Relaxed structures: TaWGeSi3

In TaWGeSi3, one W atom in 4 was replaced by V, Zr or Nb. All runs used one cell of 24 atoms, in which the atoms and the lattice relaxed.

TaWGeSi3 (P4mm), relaxed in r2SCAN:
{"group": "P4mm", "cell": {"a": 3.269, "c": 8.058}, "sites": [["Ge", "1b", 0.5, 0.5, 0.8373], ["Si", "1a", 0, 0, 0.3298], ["Si", "1a", 0, 0, 0.6621], ["Si", "1b", 0.5, 0.5, 0.1663], ["Ta", "1b", 0.5, 0.5, 0.4983], ["W", "1a", 0, 0, 0.0063]]}

TaWGeSi3 (P4mm), relaxed in r2SCAN+SOC:
{"group": "P4mm", "cell": {"a": 3.269, "c": 8.055}, "sites": [["Ge", "1a", 0, 0, 0.8372], ["Si", "1a", 0, 0, 0.1665], ["Si", "1b", 0.5, 0.5, 0.3298], ["Si", "1b", 0.5, 0.5, 0.662], ["Ta", "1a", 0, 0, 0.4983], ["W", "1b", 0.5, 0.5, 0.0062]]}

TaWGeSi3 (P4mm), relaxed in HSE06:
{"group": "P4mm", "cell": {"a": 3.263, "c": 8.06}, "sites": [["Ge", "1b", 0.5, 0.5, 0.8377], ["Si", "1a", 0, 0, 0.3295], ["Si", "1a", 0, 0, 0.6626], ["Si", "1b", 0.5, 0.5, 0.1655], ["Ta", "1b", 0.5, 0.5, 0.4984], ["W", "1a", 0, 0, 0.0063]]}

V substituting for W in TaWGeSi3 (P4mm), 1 in 4, relaxed in r2SCAN:
{"group": "I4mm", "cell": {"a": 6.516, "c": 16.125}, "sites": [["Ge", "8c", 0.2468, 0.2468, 0.0806], ["Si", "2a", 0, 0, 0.1677], ["Si", "2a", 0, 0, 0.3361], ["Si", "2a", 0, 0, 0.6671], ["Si", "2a", 0, 0, 0.8377], ["Si", "4b", 0, 0.5, 0.1683], ["Si", "4b", 0, 0.5, 0.3356], ["Si", "8c", 0.2478, 0.2478, 0.9173], ["Ta", "8c", 0.2498, 0.2498, 0.751], ["V", "2a", 0, 0, 0.9973], ["W", "2a", 0, 0, 0.4972], ["W", "4b", 0, 0.5, 0.4969]]}

V substituting for W in TaWGeSi3 (P4mm), 1 in 4, relaxed in PBEsol:
{"group": "I4mm", "cell": {"a": 6.49, "c": 16.134}, "sites": [["Ge", "8c", 0.2468, 0.2468, 0.0808], ["Si", "2a", 0, 0, 0.1675], ["Si", "2a", 0, 0, 0.3362], ["Si", "2a", 0, 0, 0.6668], ["Si", "2a", 0, 0, 0.8377], ["Si", "4b", 0, 0.5, 0.168], ["Si", "4b", 0, 0.5, 0.3356], ["Si", "8c", 0.2478, 0.2478, 0.9172], ["Ta", "8c", 0.2498, 0.2498, 0.751], ["V", "2a", 0, 0, 0.9974], ["W", "2a", 0, 0, 0.4972], ["W", "4b", 0, 0.5, 0.497]]}

V substituting for W in TaWGeSi3 (P4mm), 1 in 4, relaxed in r2SCAN+SOC:
{"group": "I4mm", "cell": {"a": 6.516, "c": 16.118}, "sites": [["Ge", "8c", 0.2468, 0.2468, 0.0806], ["Si", "2a", 0, 0, 0.1678], ["Si", "2a", 0, 0, 0.3361], ["Si", "2a", 0, 0, 0.6672], ["Si", "2a", 0, 0, 0.8376], ["Si", "4b", 0, 0.5, 0.1683], ["Si", "4b", 0, 0.5, 0.3355], ["Si", "8c", 0.2477, 0.2477, 0.9173], ["Ta", "8c", 0.2498, 0.2498, 0.751], ["V", "2a", 0, 0, 0.9973], ["W", "2a", 0, 0, 0.4972], ["W", "4b", 0, 0.5, 0.497]]}

V substituting for W in TaWGeSi3 (P4mm), 1 in 4, relaxed in HSE06:
{"group": "I4mm", "cell": {"a": 6.502, "c": 16.126}, "sites": [["Ge", "8c", 0.2465, 0.2465, 0.0803], ["Si", "2a", 0, 0, 0.1673], ["Si", "2a", 0, 0, 0.3365], ["Si", "2a", 0, 0, 0.6666], ["Si", "2a", 0, 0, 0.838], ["Si", "4b", 0, 0.5, 0.1678], ["Si", "4b", 0, 0.5, 0.3359], ["Si", "8c", 0.2473, 0.2473, 0.9178], ["Ta", "8c", 0.2498, 0.2498, 0.7509], ["V", "2a", 0, 0, 0.9972], ["W", "2a", 0, 0, 0.4972], ["W", "4b", 0, 0.5, 0.497]]}

Zr substituting for W in TaWGeSi3 (P4mm), 1 in 4, relaxed in r2SCAN:
{"group": "I4mm", "cell": {"a": 6.58, "c": 16.318}, "sites": [["Ge", "8c", 0.2452, 0.2452, 0.5825], ["Si", "2a", 0, 0, 0.1709], ["Si", "2a", 0, 0, 0.3345], ["Si", "2a", 0, 0, 0.669], ["Si", "2a", 0, 0, 0.8327], ["Si", "4b", 0, 0.5, 0.17], ["Si", "4b", 0, 0.5, 0.3344], ["Si", "8c", 0.2437, 0.2437, 0.4155], ["Ta", "8c", 0.2498, 0.2498, 0.751], ["W", "2a", 0, 0, 0.4965], ["W", "4b", 0, 0.5, 0.4966], ["Zr", "2a", 0, 0, 0.9984]]}

Zr substituting for W in TaWGeSi3 (P4mm), 1 in 4, relaxed in PBEsol:
{"group": "I4mm", "cell": {"a": 6.549, "c": 16.316}, "sites": [["Ge", "8c", 0.2458, 0.2458, 0.5826], ["Si", "2a", 0, 0, 0.1702], ["Si", "2a", 0, 0, 0.3346], ["Si", "2a", 0, 0, 0.6688], ["Si", "2a", 0, 0, 0.8331], ["Si", "4b", 0, 0.5, 0.1696], ["Si", "4b", 0, 0.5, 0.3345], ["Si", "8c", 0.2445, 0.2445, 0.4156], ["Ta", "8c", 0.2498, 0.2498, 0.751], ["W", "2a", 0, 0, 0.4967], ["W", "4b", 0, 0.5, 0.4967], ["Zr", "2a", 0, 0, 0.9985]]}

Zr substituting for W in TaWGeSi3 (P4mm), 1 in 4, relaxed in r2SCAN+SOC:
{"group": "I4mm", "cell": {"a": 6.58, "c": 16.31}, "sites": [["Ge", "8c", 0.2453, 0.2453, 0.5826], ["Si", "2a", 0, 0, 0.1709], ["Si", "2a", 0, 0, 0.3345], ["Si", "2a", 0, 0, 0.669], ["Si", "2a", 0, 0, 0.8327], ["Si", "4b", 0, 0.5, 0.17], ["Si", "4b", 0, 0.5, 0.3343], ["Si", "8c", 0.2438, 0.2438, 0.4154], ["Ta", "8c", 0.2498, 0.2498, 0.751], ["W", "2a", 0, 0, 0.4966], ["W", "4b", 0, 0.5, 0.4966], ["Zr", "2a", 0, 0, 0.9985]]}

Zr substituting for W in TaWGeSi3 (P4mm), 1 in 4, relaxed in HSE06:
{"group": "I4mm", "cell": {"a": 6.567, "c": 16.318}, "sites": [["Ge", "8c", 0.2454, 0.2454, 0.5825], ["Si", "2a", 0, 0, 0.1703], ["Si", "2a", 0, 0, 0.3347], ["Si", "2a", 0, 0, 0.6687], ["Si", "2a", 0, 0, 0.8329], ["Si", "4b", 0, 0.5, 0.1697], ["Si", "4b", 0, 0.5, 0.3345], ["Si", "8c", 0.2438, 0.2438, 0.4158], ["Ta", "8c", 0.2498, 0.2498, 0.7509], ["W", "2a", 0, 0, 0.4965], ["W", "4b", 0, 0.5, 0.4967], ["Zr", "2a", 0, 0, 0.9984]]}

Nb substituting for W in TaWGeSi3 (P4mm), 1 in 4, relaxed in r2SCAN:
{"group": "I4mm", "cell": {"a": 6.551, "c": 16.211}, "sites": [["Ge", "8c", 0.2486, 0.2486, 0.5818], ["Nb", "2a", 0, 0, 0.9979], ["Si", "2a", 0, 0, 0.169], ["Si", "2a", 0, 0, 0.3351], ["Si", "2a", 0, 0, 0.6686], ["Si", "2a", 0, 0, 0.835], ["Si", "4b", 0, 0.5, 0.1691], ["Si", "4b", 0, 0.5, 0.335], ["Si", "8c", 0.248, 0.248, 0.4162], ["Ta", "8c", 0.2499, 0.2499, 0.7509], ["W", "2a", 0, 0, 0.4968], ["W", "4b", 0, 0.5, 0.4968]]}

Nb substituting for W in TaWGeSi3 (P4mm), 1 in 4, relaxed in PBEsol:
{"group": "I4mm", "cell": {"a": 6.522, "c": 16.218}, "sites": [["Ge", "8c", 0.2489, 0.2489, 0.582], ["Nb", "2a", 0, 0, 0.998], ["Si", "2a", 0, 0, 0.1685], ["Si", "2a", 0, 0, 0.3352], ["Si", "2a", 0, 0, 0.6683], ["Si", "2a", 0, 0, 0.8352], ["Si", "4b", 0, 0.5, 0.1687], ["Si", "4b", 0, 0.5, 0.3351], ["Si", "8c", 0.2483, 0.2483, 0.4162], ["Ta", "8c", 0.2499, 0.2499, 0.7509], ["W", "2a", 0, 0, 0.4969], ["W", "4b", 0, 0.5, 0.4969]]}

Nb substituting for W in TaWGeSi3 (P4mm), 1 in 4, relaxed in r2SCAN+SOC:
{"group": "I4mm", "cell": {"a": 6.551, "c": 16.205}, "sites": [["Ge", "8c", 0.2487, 0.2487, 0.5818], ["Nb", "2a", 0, 0, 0.9979], ["Si", "2a", 0, 0, 0.169], ["Si", "2a", 0, 0, 0.3351], ["Si", "2a", 0, 0, 0.6687], ["Si", "2a", 0, 0, 0.8349], ["Si", "4b", 0, 0.5, 0.1691], ["Si", "4b", 0, 0.5, 0.335], ["Si", "8c", 0.2481, 0.2481, 0.4162], ["Ta", "8c", 0.2499, 0.2499, 0.7509], ["W", "2a", 0, 0, 0.4968], ["W", "4b", 0, 0.5, 0.4968]]}

Nb substituting for W in TaWGeSi3 (P4mm), 1 in 4, relaxed in HSE06:
{"group": "I4mm", "cell": {"a": 6.537, "c": 16.21}, "sites": [["Ge", "8c", 0.2488, 0.2488, 0.5816], ["Nb", "2a", 0, 0, 0.9979], ["Si", "2a", 0, 0, 0.1684], ["Si", "2a", 0, 0, 0.3353], ["Si", "2a", 0, 0, 0.6683], ["Si", "2a", 0, 0, 0.8353], ["Si", "4b", 0, 0.5, 0.1687], ["Si", "4b", 0, 0.5, 0.3352], ["Si", "8c", 0.2482, 0.2482, 0.4166], ["Ta", "8c", 0.2499, 0.2499, 0.7509], ["W", "2a", 0, 0, 0.4968], ["W", "4b", 0, 0.5, 0.4968]]}
